Tetragonal CdZnF4 from first principles

The starting structure is that of CdF2 (Fm-3m), with 1/2 of the Cd replaced by Zn in one ordered arrangement.

How was it computed?
VASP relaxed the cell in PBE, with PBE PAW potentials (F, Zn, Cd), a 520 eV cutoff, Gaussian smearing of 0.02 eV. That geometry also served for the hybrid HSE06@PBE (GPAW) and LDA (GPAW). A copy was also relaxed with the machine-learned potential SevenNet-0.

Computing times, on virtual CPUs of a shared server
Method | k-points | One run
PBE (VASP) | 7×7×7 | not given
LDA (GPAW) | 7×7×7 | 4.8 min on 2 CPUs
HSE06@PBE (GPAW) | 4×4×4 | 7.6 min on 6 CPUs
SevenNet-0 | n/a | under 1 s on 1 CPU
One run is the wall time to compute the 12-atom cell from scratch, at fixed geometry with those k-points, plus any analysis of its bands, orbitals and charges, which differs between methods.

A machine-learned potential finds that this structure, once disturbed, distorts and gains at least 73 meV per atom.

Where are the atoms?
The crystal is tetragonal, I41/amd (No. 141, origin choice 1), with a = 5.310 Å, c = 10.521 Å. Its sites are F 16f (0.267, 1/4, 0.1250); Zn 4b (0, 0, 1/2); Cd 4a (0, 0, 0). Zn has 8 F at 2.24 Å; Cd has 8 F at 2.34 Å.

What does the calculation predict?
Property | Method and value
Band gap (eV) | PBE gives 2.92, HSE06@PBE gives 5.00, LDA gives 2.65
Formation energy (eV/atom) | PBE gives −2.146, SevenNet-0 gives −2.137
Volume per atom (Å³) | PBE gives 12.36, SevenNet-0 gives 12.22
Harmonic-mean electron mass (m_e) | PBE gives 0.373

In PBE the gap is direct; the valence edge is mainly F p; the conduction edge is mainly Zn s, Cd s and F s.

What is known of its stability?
At 0 K, SevenNet-0 finds it unstable, with imaginary vibration at the zone centre (down to 171i cm⁻¹).